Crystal record: Mg2Sc3TiC2Sn2 (Fmmm)

Mg2Sc3TiC2Sn2 was modelled from MgSc2CSn (P4/mmm) by replacing 25% of the Sc by Ti in an ordered pattern.

Method
r2SCAN: meta-GGA DFT, gave the structure
HSE06: hybrid DFT, relaxed for itself
PBEsol: plane-wave DFT, relaxed for itself

Computing times, on virtual CPUs of a shared Intel Xeon server
Method | k-points | One run
r2SCAN | 7×7×7 | 2.6 min on 1 CPU
PBEsol | 7×7×7 | 90 s on 1 CPU
r2SCAN (second run) | 7×7×7 | 1.9 min on 1 CPU
HSE06 | 7×7×7 | 3.3 min on 8 CPUs
PBEsol+DMFT (w2dynamics) | 8×8×8 | not given
One run is the wall time to compute the 10-atom cell from scratch, at fixed geometry with those k-points, plus any analysis of its bands, orbitals and charges, which differs between methods. DMFT's k-points and times are for primitive cells, which can have fewer atoms, and one run covers its bands and all the iterations of its loop.

The formation energy's elemental references include diamond-cubic C. HSE06 tends to make a metal's bands too wide and its moments too large, so a GGA is often nearer to measurement. The density of states is a broadened average over interpolated bands, and can be 20% or more from the value at the Fermi level itself.

Properties
Formation energy (eV/atom): r2SCAN gives −0.638, HSE06 gives −0.603, PBEsol gives −0.568
Volume per atom (Å³): r2SCAN gives 17.42, HSE06 gives 17.31, PBEsol gives 17.05
Bulk modulus (GPa): PBEsol gives 105
Density of states within 0.4 eV of E_F (states/eV per atom): r2SCAN gives 0.33, HSE06 gives 0.26, PBEsol gives 0.36
Shear modulus (GPa): PBEsol gives 84

It has no band gap in r2SCAN, and the states at the Fermi level are mainly Ti d and Sc d. It has none in HSE06 either. The machine-learned potential SevenNet-0 disagrees on the shear modulus, giving 43 GPa. Dynamical mean-field theory (PBEsol+DMFT in w2dynamics; U = 3.7 eV and J = 0.57 eV on Ti d) describes the paramagnet at 600 K. Such results depend on U and J. The paramagnet is a Fermi liquid. It has a mass enhancement of 1.2 and no large unscreened d moment.

Stability
At 0 K, r2SCAN finds no imaginary vibration at the zone centre. Its r2SCAN energy of mixing from MgSc2CSn and MgTi2CSn in the P4/mmm structure is +12 meV/atom.

Structure
data_Mg2Sc3TiC2Sn2
_symmetry_space_group_name_H-M 'Fmmm'
_symmetry_Int_Tables_number 69
_cell_length_a 8.74
_cell_length_b 8.816
_cell_length_c 9.045
_cell_angle_alpha 90
_cell_angle_beta 90
_cell_angle_gamma 90
loop_
_atom_site_label
_atom_site_fract_x
_atom_site_fract_y
_atom_site_fract_z
C1 0 0.2407 0
Mg1 0.25 0.25 0
Ti1 0 0 0
Sc1 0 0 0.5
Sc2 0 0.25 0.25
Sn1 0.25 0 0.25